Relaxed structures: TaMo2SnSe3S5

In TaMo2SnSe3S5, every Mo atom was replaced by Zr, W or Re. Each began in the structure of TaMo2SnSe3S5, and the atoms and the lattice relaxed within its symmetry.

TaRe2SnSe3S5 (P3m1), spin-polarized, unstable to distortion according to a learned potential, relaxed in PBE+D3(BJ):
{"group": "P3m1", "cell": {"a": 3.371, "c": 24.091}, "sites": [["Re", "1b", "1/3", "2/3", 0.2559], ["Re", "1b", "1/3", "2/3", 0.7463], ["S", "1a", 0, 0, 0.3143], ["S", "1a", 0, 0, 0.6871], ["S", "1a", 0, 0, 0.8053], ["S", "1b", "1/3", "2/3", 0.0753], ["S", "1b", "1/3", "2/3", 0.4324], ["Se", "1a", 0, 0, 0.189], ["Se", "1b", "1/3", "2/3", 0.5665], ["Se", "1b", "1/3", "2/3", 0.9266], ["Sn", "1a", 0, 0, 0.0061], ["Ta", "1a", 0, 0, 0.4952]]}

TaZr2SnSe3S5 (P3m1), held on the lattice of TaMo2SnSe3S5, relaxed in PBE+D3(BJ):
{"group": "P3m1", "cell": {"a": 3.319, "c": 24.813}, "sites": [["S", "1a", 0, 0, 0.3217], ["S", "1a", 0, 0, 0.6817], ["S", "1a", 0, 0, 0.8137], ["S", "1b", "1/3", "2/3", 0.0709], ["S", "1b", "1/3", "2/3", 0.4332], ["Se", "1a", 0, 0, 0.1835], ["Se", "1b", "1/3", "2/3", 0.565], ["Se", "1b", "1/3", "2/3", 0.9259], ["Sn", "1a", 0, 0, 0.0046], ["Ta", "1a", 0, 0, 0.4948], ["Zr", "1b", "1/3", "2/3", 0.2576], ["Zr", "1b", "1/3", "2/3", 0.7474]]}
